Relaxed structures: HgB2C8N8

One point defect at a time was put into HgB2C8N8: B vacancy; B-on-C antisite (site 2 of 2); H interstitial. The perfect cell has 38 atoms. Its lattice was held, and the atoms relaxed.

HgB2C8N8 (P-3m1), relaxed in r2SCAN+D3(BJ):
{"group": "P-3m1", "cell": {"a": 7.821, "c": 5.896}, "sites": [["B", "2d", "1/3", "2/3", 0.6181], ["C", "2d", "1/3", "2/3", 0.3502], ["C", "6i", 0.2232, 0.4464, 0.708], ["Hg", "1a", 0, 0, 0], ["N", "2d", "1/3", "2/3", 0.1548], ["N", "6i", 0.1425, 0.285, 0.7678]]}

A neutral B vacancy in HgB2C8N8 (P-3m1), 38-atom cell, spin-polarized, relaxed in r2SCAN+D3(BJ):
37
Lattice="7.8206 0 0 -3.9103 6.7729 0 0 0 11.7923" pbc="T T T"
Hg 0 0 0.172
N 0 4.515 0.985
N 1.698 0.98 1.519
N 6.123 0.98 1.519
N 3.91 4.812 1.519
C 2.689 1.553 1.668
C 5.132 1.553 1.668
C 3.91 3.668 1.668
C 0 4.515 2.137
C 3.91 2.258 2.207
N 3.91 2.258 3.591
B 0 4.515 3.715
C 0 3.027 4.244
C -1.289 5.259 4.244
C 1.289 5.259 4.244
N 0 1.938 4.606
N -2.232 5.804 4.606
N 2.232 5.804 4.606
Hg 0 0 5.896
N 0 4.515 6.953
N 1.677 0.968 7.308
N 6.144 0.968 7.308
N 3.91 4.837 7.308
C 2.619 1.512 7.676
C 5.201 1.512 7.676
C 3.91 3.748 7.676
C 0 4.515 8.106
B 3.91 2.258 8.209
B 0 4.515 9.686
C 3.91 2.258 9.79
C 0 3.022 10.22
C -1.293 5.262 10.22
C 1.293 5.262 10.22
N 0 1.931 10.581
N -2.238 5.807 10.581
N 2.238 5.807 10.581
N 3.91 2.258 10.943

A neutral B vacancy in HgB2C8N8 (P-3m1), 38-atom cell, spin-polarized, relaxed in rVV10:
37
Lattice="7.857 0 0 -3.9285 6.8043 0 0 0 11.7899" pbc="T T T"
Hg 0 0 0.176
N 0 4.536 0.925
N 1.703 0.983 1.567
N 6.154 0.983 1.567
N 3.928 4.838 1.567
C 2.702 1.56 1.719
C 5.155 1.56 1.719
C 3.928 3.685 1.719
C 0 4.536 2.086
C 3.928 2.268 2.263
N 3.928 2.268 3.66
B 0 4.536 3.67
C 0 3.044 4.203
C -1.293 5.283 4.203
C 1.293 5.283 4.203
N 0 1.947 4.57
N -2.242 5.831 4.57
N 2.242 5.831 4.57
Hg 0 0 5.891
N 0 4.536 6.887
N 1.687 0.974 7.33
N 6.17 0.974 7.33
N 3.928 4.857 7.33
C 2.634 1.521 7.71
C 5.223 1.521 7.71
C 3.928 3.763 7.71
C 0 4.536 8.049
B 3.928 2.268 8.25
B 0 4.536 9.635
C 3.928 2.268 9.838
C 0 3.039 10.178
C -1.297 5.285 10.178
C 1.297 5.285 10.178
N 0 1.943 10.552
N -2.246 5.833 10.552
N 2.246 5.833 10.552
N 3.928 2.268 10.999
